Relaxed structures: LuAlO3

One point defect at a time was put into LuAlO3: Al vacancy; Lu vacancy. The perfect cell has 40 atoms. Its lattice was held, and the atoms relaxed.

LuAlO3 (R3c), relaxed in PBEsol (VASP):
{"group": "R3c", "cell": {"a": 5.188, "c": 12.804}, "sites": [["Al", "6a", 0, 0, 0.3513], ["Lu", "6a", 0, 0, 0.1211], ["O", "18b", 0.0823, 0.3433, 0.9259]]}

A neutral Al vacancy in LuAlO3 (R3c), 40-atom cell, spin-polarized, relaxed in PBEsol (VASP):
{"group": "R3", "cell": {"a": 10.376, "c": 12.804}, "sites": [["Al", "3a", 0, 0, 0.6477], ["Al", "9b", 0.0011, 0.5011, 0.1508], ["Al", "9b", 0.0019, 0.4991, 0.6472], ["Lu", "3a", 0, 0, 0.3468], ["Lu", "3a", 0, 0, 0.877], ["Lu", "9b", 0.1651, 0.3338, 0.7178], ["Lu", "9b", 0.1665, 0.8319, 0.2119], ["O", "9b", 0.0415, 0.6704, 0.5727], ["O", "9b", 0.0417, 0.3721, 0.0758], ["O", "9b", 0.0441, 0.175, 0.5778], ["O", "9b", 0.0446, 0.8519, 0.0776], ["O", "9b", 0.133, 0.6684, 0.0712], ["O", "9b", 0.1365, 0.461, 0.5782], ["O", "9b", 0.1622, 0.1252, 0.7418], ["O", "9b", 0.1764, 0.038, 0.2371]]}

A neutral Lu vacancy in LuAlO3 (R3c), 40-atom cell, spin-polarized, relaxed in PBEsol (VASP):
{"group": "R3", "cell": {"a": 10.376, "c": 12.804}, "sites": [["Al", "3a", 0, 0, 0.1533], ["Al", "3a", 0, 0, 0.6502], ["Al", "9b", 0.0035, 0.5025, 0.1511], ["Al", "9b", 0.1683, 0.3402, 0.9807], ["Lu", "3a", 0, 0, 0.8843], ["Lu", "9b", 0.0001, 0.4957, 0.8799], ["Lu", "9b", 0.1681, 0.3397, 0.7184], ["O", "9b", 0.0009, 0.29, 0.4037], ["O", "9b", 0.0384, 0.673, 0.5781], ["O", "9b", 0.0417, 0.1747, 0.5804], ["O", "9b", 0.0477, 0.8786, 0.0665], ["O", "9b", 0.1179, 0.6769, 0.0776], ["O", "9b", 0.1291, 0.4569, 0.5737], ["O", "9b", 0.1606, 0.1293, 0.7462], ["O", "9b", 0.1779, 0.0497, 0.2214]]}
